Relaxed structures: InAlP2

In InAlP2, one P atom in 18 (site 1 of 6) was replaced by Ge, As or Se. All runs used one cell of 36 atoms, in which the atoms and the lattice relaxed.

InAlP2 (Cm), relaxed in r2SCAN+D3(BJ):
{"group": "Cm", "cell": {"a": 17.468, "b": 4.0, "c": 8.004, "beta": 103.25}, "sites": [["Al", "2a", 0.0011, 0, 0.0052], ["Al", "2a", 0.0031, 0, 0.497], ["Al", "2a", 0.1623, 0.5, 0.3314], ["In", "2a", 0.1621, 0.5, 0.8309], ["In", "2a", 0.3339, 0, 0.173], ["In", "2a", 0.3371, 0, 0.6624], ["P", "2a", 0.0781, 0.5, 0.0517], ["P", "2a", 0.079, 0.5, 0.5267], ["P", "2a", 0.2397, 0, 0.3715], ["P", "2a", 0.2508, 0, 0.8737], ["P", "2a", 0.424, 0.5, 0.2146], ["P", "2a", 0.4288, 0.5, 0.7119]]}

InAlP2 (Cm), relaxed in HSE06:
{"group": "Cm", "cell": {"a": 17.533, "b": 4.015, "c": 8.034, "beta": 103.25}, "sites": [["Al", "2a", 0.0011, 0, 0.0052], ["Al", "2a", 0.003, 0, 0.497], ["Al", "2a", 0.1623, 0.5, 0.3313], ["In", "2a", 0.1623, 0.5, 0.831], ["In", "2a", 0.3339, 0, 0.1727], ["In", "2a", 0.337, 0, 0.6626], ["P", "2a", 0.0783, 0.5, 0.0514], ["P", "2a", 0.0791, 0.5, 0.5272], ["P", "2a", 0.24, 0, 0.3715], ["P", "2a", 0.2508, 0, 0.8738], ["P", "2a", 0.4238, 0.5, 0.2145], ["P", "2a", 0.4285, 0.5, 0.7118]]}

Ge substituting for P (site 1 of 6) in InAlP2 (Cm), 1 in 18, relaxed in r2SCAN:
36
Lattice="1.8555 -3.9747 -7.8647 -8.8686 -5.9617 -0.0132 -8.8685 5.9614 -0.0127" pbc="T T T"
Al -7.019 -5.971 -7.838
Al -7.029 -1.988 -7.832
Al -7.021 1.996 -7.833
P -5.71 -7.949 -7.47
P -5.749 0.004 -7.451
P -5.748 -3.98 -7.444
In -10.286 -3.995 -6.553
In -1.416 -1.981 -6.454
In -10.287 0.015 -6.507
P -8.739 -5.956 -6.171
P 0.121 -3.973 -6.154
P -8.775 -1.994 -6.198
Al -4.744 -3.967 -5.258
Al -13.606 -1.999 -5.288
Al -4.741 0.003 -5.266
P -12.29 -3.979 -5
P -12.312 -0.001 -4.962
P -3.447 -1.983 -4.904
Al -7.864 -5.956 -3.972
Al -7.88 -1.988 -3.987
Al -7.889 1.981 -3.967
P -15.453 -1.99 -3.778
P -6.587 -0.006 -3.754
P -6.567 -3.967 -3.723
In -11.097 -3.978 -2.715
In -11.13 -0.016 -2.687
In -2.268 -1.97 -2.64
P -9.556 -5.969 -2.289
P -9.56 -1.981 -2.296
P -9.602 1.986 -2.275
In -14.646 -2.016 -1.375
In -5.774 0.024 -1.353
In -5.685 -3.969 -1.338
P -4.18 -1.946 -0.977
P -13.049 -0.041 -1.036
Ge -4.105 1.987 -0.982

Ge substituting for P (site 1 of 6) in InAlP2 (Cm), 1 in 18, relaxed in PBEsol:
36
Lattice="1.8508 -3.9611 -7.8437 -8.8363 -5.9413 -0.0109 -8.8361 5.9409 -0.0102" pbc="T T T"
Al -6.994 -5.953 -7.817
Al -7.004 -1.981 -7.81
Al -6.995 1.992 -7.81
P -5.681 -7.921 -7.45
P -5.726 -3.967 -7.422
P -5.726 0.005 -7.429
In -10.249 -3.983 -6.54
In -10.25 0.015 -6.488
In -1.412 -1.973 -6.428
P -8.708 -5.935 -6.153
P -8.749 -1.988 -6.183
P 0.118 -3.958 -6.139
Al -13.549 -1.993 -5.27
Al -4.717 0.004 -5.25
Al -4.722 -3.954 -5.242
P -12.234 -3.966 -4.981
P -3.428 -1.976 -4.884
P -12.26 -0.001 -4.942
Al -7.833 -5.934 -3.959
Al -7.852 -1.981 -3.977
Al -7.862 1.973 -3.953
P -15.395 -1.985 -3.765
P -6.538 -3.952 -3.707
P -6.56 -0.006 -3.742
In -11.05 -3.964 -2.708
In -11.091 -0.017 -2.675
In -2.262 -1.962 -2.626
P -9.522 -5.949 -2.28
P -9.527 -1.974 -2.288
P -9.573 1.979 -2.266
In -14.599 -2.015 -1.369
In -5.659 -3.954 -1.332
In -5.759 0.028 -1.348
P -4.167 -1.932 -0.972
P -13.005 -0.049 -1.033
Ge -4.084 1.981 -0.978

Ge substituting for P (site 1 of 6) in InAlP2 (Cm), 1 in 18, relaxed in HSE06:
36
Lattice="1.8547 -3.9813 -7.8605 -8.8501 -5.9718 -0.0097 -8.8496 5.9709 -0.0089" pbc="T T T"
Al -7 -5.984 -7.832
Al -7.012 -1.992 -7.824
Al -7.002 2.002 -7.826
P -5.692 -7.962 -7.465
P -5.734 -3.987 -7.439
P -5.734 0.004 -7.445
In -10.258 -4.002 -6.547
In -10.261 0.015 -6.501
In -1.406 -1.984 -6.442
P -8.719 -5.966 -6.165
P 0.122 -3.98 -6.151
P -8.759 -1.997 -6.192
Al -4.732 -3.975 -5.254
Al -13.574 -2.002 -5.28
Al -4.729 0.003 -5.261
P -12.259 -3.986 -4.994
P -12.281 -0.001 -4.955
P -3.437 -1.987 -4.9
Al -7.845 -5.965 -3.965
Al -7.863 -1.992 -3.983
Al -7.872 1.984 -3.958
P -15.419 -1.996 -3.766
P -6.551 -3.974 -3.716
P -6.573 -0.005 -3.746
In -11.068 -3.984 -2.713
In -11.108 -0.016 -2.679
In -2.265 -1.973 -2.634
P -9.54 -5.98 -2.285
P -9.543 -1.984 -2.292
P -9.588 1.989 -2.27
In -14.616 -2.013 -1.365
In -5.666 -3.976 -1.333
In -5.764 0.017 -1.347
P -4.174 -1.948 -0.976
P -13.023 -0.042 -1.03
Ge -4.092 1.99 -0.979

As substituting for P (site 1 of 6) in InAlP2 (Cm), 1 in 18, relaxed in r2SCAN:
36
Lattice="1.8486 -4.0247 -7.8384 -8.788 -6.0371 -0.0017 -8.788 6.0371 -0.0018" pbc="T T T"
Al -6.934 -6.042 -7.797
Al -6.932 -2.013 -7.801
Al -6.934 2.017 -7.794
P -5.662 -8.049 -7.436
P -5.675 -4.03 -7.427
P -5.674 0.005 -7.43
In -10.18 -4.025 -6.503
In -10.178 0.001 -6.48
In -1.374 -2.012 -6.425
P -8.671 -6.028 -6.153
P -8.677 -2.015 -6.164
P 0.12 -4.031 -6.144
Al -4.701 -4.026 -5.239
Al -13.485 -2.013 -5.247
Al -4.697 0.002 -5.242
P -12.194 -4.024 -4.946
P -3.419 -2.013 -4.91
P -12.201 0 -4.93
Al -7.801 -2.012 -3.955
Al -7.797 -6.034 -3.948
Al -7.801 2.008 -3.938
P -6.523 -4.022 -3.707
P -15.316 -2.01 -3.725
P -6.525 -0.005 -3.718
In -10.982 -4.025 -2.69
In -11.027 -0.001 -2.653
In -2.244 -2.011 -2.634
P -9.495 -6.046 -2.262
P -9.495 -2.004 -2.266
P -9.51 2.012 -2.26
In -5.624 -4.022 -1.325
In -14.448 -1.971 -1.337
In -5.658 -0.044 -1.33
P -4.146 -2.02 -0.98
P -12.935 0.008 -1.004
As -4.141 2.012 -0.99

As substituting for P (site 1 of 6) in InAlP2 (Cm), 1 in 18, relaxed in PBEsol:
36
Lattice="1.8432 -4.0157 -7.8155 -8.7495 -6.0236 0.0013 -8.7495 6.0236 0.0013" pbc="T T T"
Al -6.902 -6.029 -7.772
Al -6.9 -2.008 -7.776
Al -6.902 2.013 -7.769
P -5.632 -8.031 -7.414
P -5.647 -4.021 -7.404
P -5.646 0.006 -7.407
In -10.134 -4.016 -6.482
In -10.132 0.001 -6.457
In -1.366 -2.008 -6.403
P -8.635 -6.014 -6.133
P 0.117 -4.022 -6.127
P -8.642 -2.011 -6.145
Al -4.674 -4.017 -5.221
Al -13.419 -2.008 -5.225
Al -4.669 0.002 -5.224
P -12.133 -4.015 -4.925
P -3.398 -2.008 -4.89
P -12.14 0 -4.908
Al -7.761 -6.019 -3.933
Al -7.766 -2.007 -3.942
Al -7.767 2.003 -3.922
P -6.492 -4.012 -3.691
P -15.248 -2.006 -3.709
P -6.495 -0.005 -3.704
In -10.929 -4.016 -2.678
In -2.233 -2.006 -2.623
In -10.977 -0.002 -2.64
P -9.456 -6.033 -2.253
P -9.455 -1.998 -2.257
P -9.473 2.008 -2.25
In -5.598 -4.013 -1.319
In -14.387 -1.965 -1.329
In -5.635 -0.046 -1.324
P -4.128 -2.016 -0.975
P -12.88 0.008 -0.998
As -4.124 2.008 -0.986

As substituting for P (site 1 of 6) in InAlP2 (Cm), 1 in 18, relaxed in HSE06:
36
Lattice="1.8473 -4.0219 -7.8348 -8.782 -6.033 -0.0017 -8.782 6.033 -0.0018" pbc="T T T"
Al -6.93 -6.038 -7.793
Al -6.928 -2.011 -7.797
Al -6.93 2.016 -7.79
P -5.655 -8.044 -7.434
P -5.669 -4.028 -7.425
P -5.668 0.005 -7.427
In -10.173 -4.022 -6.502
In -10.171 0.001 -6.478
In -1.372 -2.011 -6.422
P -8.673 -2.014 -6.162
P -8.667 -6.024 -6.15
P 0.117 -4.028 -6.141
Al -4.697 -4.023 -5.237
Al -13.476 -2.011 -5.244
Al -4.693 0.002 -5.24
P -12.182 -4.021 -4.944
P -3.412 -2.011 -4.908
P -12.188 0 -4.928
Al -7.797 -2.01 -3.954
Al -7.792 -6.029 -3.946
Al -7.797 2.007 -3.935
P -6.517 -4.019 -3.703
P -15.305 -2.009 -3.721
P -6.52 -0.005 -3.714
In -10.974 -4.022 -2.688
In -11.021 -0.001 -2.651
In -2.243 -2.009 -2.632
P -9.492 -6.042 -2.262
P -9.491 -2.002 -2.266
P -9.507 2.011 -2.259
In -5.619 -4.02 -1.324
In -14.438 -1.969 -1.336
In -5.654 -0.045 -1.329
P -4.144 -2.019 -0.98
P -12.927 0.008 -1.003
As -4.139 2.011 -0.99

Se substituting for P (site 1 of 6) in InAlP2 (Cm), 1 in 18, relaxed in r2SCAN:
36
Lattice="1.8655 -4.0173 -7.8298 -8.8201 -6.0257 0.0096 -8.8202 6.0259 0.0097" pbc="T T T"
Al -6.94 -6.035 -7.775
Al -15.761 -4.008 -7.763
Al -6.964 -2.008 -7.783
P -5.666 -8.036 -7.416
P -5.696 -4.012 -7.397
P -5.692 -0.004 -7.398
In -10.211 -4.009 -6.46
In -10.217 -0.007 -6.448
In -1.334 -2.01 -6.322
P 0.132 -4.038 -6.154
P -8.687 -6.006 -6.145
P -8.7 -2.007 -6.144
Al -4.715 -4.026 -5.218
Al -13.527 -2.001 -5.22
Al -4.705 0.002 -5.223
P -12.244 -4.015 -4.913
P -3.434 -2.012 -4.918
P -12.243 0.001 -4.909
Al -7.814 -6.021 -3.933
Al -7.818 -2.011 -3.94
Al -7.832 2.007 -3.927
P -6.538 -4.015 -3.696
P -15.365 -2.015 -3.712
P -6.542 0.005 -3.717
In -10.935 -4.015 -2.737
In -2.25 -2.014 -2.638
In -11.068 0.004 -2.638
P -9.543 2.008 -2.252
P -9.522 -6.049 -2.247
P -9.52 -1.984 -2.247
In -5.645 -4.017 -1.313
In -14.566 -1.891 -1.321
In -5.747 -0.118 -1.325
P -4.147 -2.011 -0.98
P -12.967 0.002 -0.977
Se -4.147 2.009 -0.991

Se substituting for P (site 1 of 6) in InAlP2 (Cm), 1 in 18, relaxed in PBEsol:
36
Lattice="1.8593 -4.0082 -7.8037 -8.7856 -6.0124 0.011 -8.7855 6.0123 0.011" pbc="T T T"
Al -6.938 -2.004 -7.759
Al -6.911 -6.022 -7.749
Al -15.697 -3.999 -7.737
P -5.641 -8.018 -7.393
P -5.672 -4.003 -7.373
P -5.669 -0.004 -7.374
In -10.171 -3.999 -6.434
In -10.177 -0.007 -6.425
In -1.326 -2.005 -6.302
P -8.656 -5.991 -6.125
P 0.129 -4.031 -6.136
P -8.67 -2.002 -6.123
Al -4.692 -4.018 -5.199
Al -13.468 -1.997 -5.199
Al -4.68 0.002 -5.204
P -12.191 -4.005 -4.892
P -3.416 -2.008 -4.899
P -12.189 0.001 -4.888
Al -7.784 -6.008 -3.917
Al -7.787 -2.007 -3.924
Al -7.803 2.002 -3.911
P -6.512 -4.006 -3.68
P -15.305 -2.012 -3.696
P -6.516 0.005 -3.702
In -10.889 -4.006 -2.723
In -2.241 -2.009 -2.631
In -11.025 0.004 -2.626
P -9.489 -6.039 -2.239
P -9.487 -1.977 -2.238
P -9.513 2.004 -2.245
In -5.622 -4.008 -1.308
In -14.507 -1.888 -1.314
In -5.721 -0.117 -1.319
P -4.13 -2.008 -0.976
P -12.916 0.003 -0.971
Se -4.131 2.004 -0.988

Se substituting for P (site 1 of 6) in InAlP2 (Cm), 1 in 18, relaxed in r2SCAN+D3(BJ):
36
Lattice="1.8573 -3.9994 -7.7968 -8.7771 -5.9988 0.0105 -8.7774 5.9992 0.0105" pbc="T T T"
Al -6.905 -6.008 -7.74
Al -15.683 -3.99 -7.728
Al -6.93 -1.999 -7.749
P -5.638 -8 -7.382
P -5.668 -3.994 -7.362
P -5.664 -0.004 -7.364
In -10.163 -3.991 -6.43
In -10.168 -0.007 -6.419
In -1.328 -2.001 -6.296
P -8.645 -5.979 -6.119
P 0.132 -4.021 -6.129
P -8.657 -1.998 -6.116
Al -4.691 -4.008 -5.195
Al -13.459 -1.992 -5.196
Al -4.68 0.002 -5.2
P -12.185 -3.997 -4.889
P -3.418 -2.003 -4.896
P -12.184 0.001 -4.885
Al -7.775 -5.994 -3.916
Al -7.779 -2.002 -3.923
Al -7.794 1.998 -3.911
P -6.506 -3.997 -3.681
P -15.29 -2.007 -3.697
P -6.51 0.005 -3.703
In -10.879 -3.997 -2.725
In -2.237 -2.005 -2.628
In -11.012 0.004 -2.626
P -9.473 -6.023 -2.235
P -9.471 -1.974 -2.235
P -9.494 2 -2.241
In -5.62 -3.999 -1.307
In -14.499 -1.883 -1.315
In -5.722 -0.118 -1.319
P -4.126 -2.001 -0.976
P -12.903 0.001 -0.972
Se -4.127 2 -0.988

Se substituting for P (site 1 of 6) in InAlP2 (Cm), 1 in 18, relaxed in HSE06:
36
Lattice="1.8585 -4.0067 -7.8204 -8.8024 -6.0191 0.0107 -8.8064 6.0251 -0.0026" pbc="T T T"
Al -6.929 -6.019 -7.774
Al -15.735 -3.993 -7.766
Al -6.956 -1.996 -7.782
P -5.656 -8.019 -7.408
P -5.686 -3.999 -7.396
P -5.684 0.008 -7.402
In -10.19 -3.998 -6.458
In -10.203 0.002 -6.458
In -1.333 -2.005 -6.316
P -8.675 -5.996 -6.14
P 0.126 -4.03 -6.146
P -8.689 -1.994 -6.142
Al -4.708 -4.013 -5.218
Al -13.506 -1.992 -5.225
Al -4.702 0.011 -5.227
P -12.219 -4.002 -4.915
P -3.426 -2 -4.912
P -12.22 0.012 -4.913
Al -7.806 -6.012 -3.927
Al -7.806 -2.004 -3.939
Al -7.824 2.014 -3.933
P -6.527 -4.006 -3.692
P -15.34 -2.004 -3.713
P -6.534 0.013 -3.715
In -10.917 -4.007 -2.739
In -2.243 -2.008 -2.638
In -11.05 0.007 -2.643
P -9.533 2.013 -2.258
P -9.509 -6.037 -2.243
P -9.508 -1.978 -2.249
In -5.635 -4.013 -1.315
In -14.539 -1.88 -1.33
In -5.737 -0.121 -1.33
P -4.141 -2.009 -0.982
P -12.943 0.01 -0.98
Se -4.147 2.01 -0.991
